Relaxed structures: PbS2

One point defect at a time was put into PbS2: S vacancy; Pb vacancy; S interstitial. The perfect cell has 24 atoms. Its lattice was held, and the atoms relaxed.

PbS2 (I4/mcm), relaxed in PBEsol (VASP):
{"group": "I4/mcm", "cell": {"a": 6.07, "c": 7.46}, "sites": [["Pb", "4a", 0, 0, 0.25], ["S", "8h", 0.1209, 0.3791, 0.5]]}

A neutral S vacancy in PbS2 (I4/mcm), 24-atom cell, relaxed in PBEsol (VASP):
{"group": "Imm2", "cell": {"a": 8.585, "b": 14.921, "c": 8.585}, "sites": [["Pb", "8e", 0.2342, 0.1179, 0.7599], ["Pb", "8e", 0.2443, 0.3704, 0.7539], ["S", "2a", 0, 0, 0.8986], ["S", "2b", 0, 0.5, 0.1216], ["S", "2b", 0, 0.5, 0.8798], ["S", "4c", 0.1203, 0, 0.4828], ["S", "4c", 0.1222, 0.5, 0.5006], ["S", "4d", 0, 0.2515, 0.6171], ["S", "4d", 0, 0.2527, 0.3757], ["S", "8e", 0.1209, 0.2557, 0.9928]]}

A neutral Pb vacancy in PbS2 (I4/mcm), 24-atom cell, relaxed in PBEsol (VASP):
{"group": "I422", "cell": {"a": 8.585, "c": 14.921}, "sites": [["Pb", "2b", 0, 0, 0.5], ["Pb", "4c", 0, 0.5, 0], ["Pb", "4d", 0, 0.5, 0.25], ["Pb", "4e", 0, 0, 0.2332], ["S", "16k", 0.1291, 0.2559, 0.8761], ["S", "16k", 0.1321, 0.2451, 0.373]]}

A neutral S interstitial in PbS2 (I4/mcm), 24-atom cell, relaxed in PBEsol (VASP):
25
Lattice="6.0702 6.0702 0 -6.0702 6.0702 0 6.0702 0 7.4605" pbc="T T T"
S -0.61 9.716 0.014
S 2.374 5.262 0.088
S -3.836 5.403 0.104
S 3.843 6.731 0.088
S -2.368 6.871 0.104
S 0.847 8.258 0.136
S 0.718 2.317 1.315
Pb 0.072 5.958 1.924
Pb 3.148 9.033 1.924
Pb 3.297 3.044 1.963
Pb 6.062 5.809 1.963
S 2.33 0.705 3.688
S -0.602 8.239 3.74
S 0.866 9.708 3.74
S 2.337 6.768 3.818
S 3.79 11.386 3.768
S 0.693 3.808 4.016
S 3.792 5.313 3.966
S 5.297 8.413 4.016
Pb 2.95 2.935 5.586
Pb 6.17 6.155 5.586
Pb 0.005 5.999 5.67
Pb 3.106 9.101 5.67
S 6.406 2.699 6.837
S 4.967 4.139 7.165
